Relaxed structures: K2SrSnBr6

The amount of Te in K2SrSnBr6 was varied, by putting it in place of one Br atom (site 2 of 2) in cells of 20 and 10 atoms. In each cell the atoms and the lattice relaxed.

Te substituting for Br (site 2 of 2) in K2SrSnBr6 (R3), 8.33% Te, spin-polarized, relaxed in r2SCAN:
20
Lattice="-8.1396 -0.0473 -0.0662 4.0304 -6.908 -0.0126 4.1729 -2.1938 13.5048" pbc="T T T"
K -4.099 -6.899 0.031
Br 0.875 -7.075 0.937
Br -2.586 -4.124 0.914
Br -6.374 -2.646 0.904
Sr 0.013 -4.592 2.412
K -4.132 -2.394 3.452
Br -1.68 -6.474 4.155
Br 2.38 -5.119 4.303
Br -0.93 -2.288 4.288
Sn 4.113 -7.053 5.982
K -0.156 -4.761 6.541
Br -3.223 -4.714 7.534
Br 1.79 -7.066 7.637
Te 1.425 -1.933 7.68
Sr -3.846 -2.222 9.184
K 4.192 -6.748 10.24
Br -0.768 -6.888 11.047
Br 2.726 -3.992 11.135
Br -1.552 -2.48 11.155
Sn 0.142 -4.488 12.58

Te substituting for Br (site 2 of 2) in K2SrSnBr6 (R3), 8.33% Te, spin-polarized, relaxed in PBEsol:
20
Lattice="-8.056 -0.0523 -0.056 3.9845 -6.8392 -0.0246 4.1132 -2.1554 13.3283" pbc="T T T"
K -4.067 -6.845 0.015
Br -2.561 -4.102 0.903
Br -6.304 -2.635 0.895
Br -3.122 -0.186 0.958
Sr 0.013 -4.556 2.374
K -4.077 -2.379 3.41
Br -1.653 -6.413 4.12
Br 2.36 -5.073 4.249
Br -0.901 -2.277 4.218
Sn 4.07 -6.957 5.885
K -0.161 -4.681 6.476
Br -3.22 -4.661 7.415
Br 1.755 -6.973 7.534
Te 1.37 -1.898 7.644
Sr -3.817 -2.185 9.043
K 4.118 -6.654 10.113
Br -0.769 -6.811 10.892
Br 2.654 -3.91 10.955
Br -1.559 -2.455 11.011
Sn 0.118 -4.44 12.404

Te substituting for Br (site 2 of 2) in K2SrSnBr6 (R3), 8.33% Te, spin-polarized, relaxed in HSE06:
20
Lattice="-8.1467 -0.0417 -0.0393 4.039 -6.9279 -0.0352 4.1321 -2.1854 13.6654" pbc="T T T"
K -4.091 -6.928 -0.004
Br 0.882 -7.08 0.928
Br -2.563 -4.144 0.919
Br -6.385 -2.685 0.917
Sr 0.018 -4.623 2.467
K -4.11 -2.38 3.455
Br -1.637 -6.494 4.253
Br -0.908 -2.293 4.343
Br 2.402 -5.104 4.38
Sn 4.074 -7.048 6.045
K -0.184 -4.734 6.631
Br 1.731 -7.112 7.658
Br -3.26 -4.719 7.676
Te 1.339 -1.903 7.848
Sr -3.887 -2.215 9.306
K 4.155 -6.731 10.38
Br -0.765 -6.874 11.168
Br 2.639 -3.963 11.23
Br -1.596 -2.501 11.291
Sn 0.097 -4.495 12.748

Te substituting for Br (site 2 of 2) in K2SrSnBr6 (R3), 16.7% Te, spin-polarized, relaxed in r2SCAN:
10
Lattice="-8.4178 0.8614 0.7693 4.961 -7.9526 -0.0726 -0.1471 -5.3286 5.9544" pbc="T T T"
Br -6.485 -2.446 1.113
Te -2.665 -3.973 1.165
K -8.324 0.301 1.244
Br 2.042 -7.873 1.392
Sr 0.348 -5.344 1.963
K 0.608 -9.909 3.546
Br 3.958 -10.973 3.628
Br -1.382 -7.164 3.73
Br -6.037 -4.228 5.124
Sn -3.962 -7.272 5.503

Te substituting for Br (site 2 of 2) in K2SrSnBr6 (R3), 16.7% Te, spin-polarized, relaxed in PBEsol:
10
Lattice="-8.2663 0.8048 0.782 4.8315 -7.8407 -0.0531 -0.1919 -5.2979 5.8919" pbc="T T T"
Br -6.389 -2.455 1.12
Te -2.621 -3.952 1.162
K -8.184 0.291 1.22
Br 1.969 -7.809 1.468
Sr 0.311 -5.301 1.94
K 0.507 -9.834 3.539
Br 3.836 -10.856 3.618
Br -1.437 -7.079 3.703
Br -5.923 -4.28 5.103
Sn -3.981 -7.21 5.452
